Relaxed structures: Sn4CuAu3

Biaxial strain was applied to Sn4CuAu3 in the (0001) plane. Positive strain is tensile. Indices refer to the conventional cell of the ordered crystal (P-3m1). The atoms and the rest of the lattice relaxed, so that the only stress is the imposed one.

Sn4CuAu3 (P-3m1), -2% biaxial strain in the (0001) plane, relaxed in PBE (GPAW):
{"group": "P-3m1", "cell": {"a": 4.272, "c": 11.166}, "sites": [["Au", "1b", 0, 0, 0.5], ["Au", "2c", 0, 0, 0.2382], ["Cu", "1a", 0, 0, 0], ["Sn", "2d", "1/3", "2/3", 0.3703], ["Sn", "2d", "1/3", "2/3", 0.8909]]}

Sn4CuAu3 (P-3m1), -1% biaxial strain in the (0001) plane, relaxed in PBE (GPAW):
{"group": "P-3m1", "cell": {"a": 4.315, "c": 11.073}, "sites": [["Au", "1b", 0, 0, 0.5], ["Au", "2c", 0, 0, 0.2386], ["Cu", "1a", 0, 0, 0], ["Sn", "2d", "1/3", "2/3", 0.3706], ["Sn", "2d", "1/3", "2/3", 0.8901]]}

Sn4CuAu3 (P-3m1), +1% biaxial strain in the (0001) plane, relaxed in PBE (GPAW):
{"group": "P-3m1", "cell": {"a": 4.403, "c": 10.933}, "sites": [["Au", "1b", 0, 0, 0.5], ["Au", "2c", 0, 0, 0.239], ["Cu", "1a", 0, 0, 0], ["Sn", "2d", "1/3", "2/3", 0.3709], ["Sn", "2d", "1/3", "2/3", 0.8889]]}

Sn4CuAu3 (P-3m1), +2% biaxial strain in the (0001) plane, relaxed in PBE (GPAW):
{"group": "P-3m1", "cell": {"a": 4.446, "c": 10.873}, "sites": [["Au", "1b", 0, 0, 0.5], ["Au", "2c", 0, 0, 0.2391], ["Cu", "1a", 0, 0, 0], ["Sn", "2d", "1/3", "2/3", 0.371], ["Sn", "2d", "1/3", "2/3", 0.8884]]}

Sn4CuAu3 (P-3m1), +2% biaxial strain in the (0001) plane, other dimensions held, relaxed in PBE (GPAW):
{"group": "P-3m1", "cell": {"a": 4.446, "c": 10.998}, "sites": [["Au", "1b", 0, 0, 0.5], ["Au", "2c", 0, 0, 0.2388], ["Cu", "1a", 0, 0, 0], ["Sn", "2d", "1/3", "2/3", 0.3711], ["Sn", "2d", "1/3", "2/3", 0.8884]]}
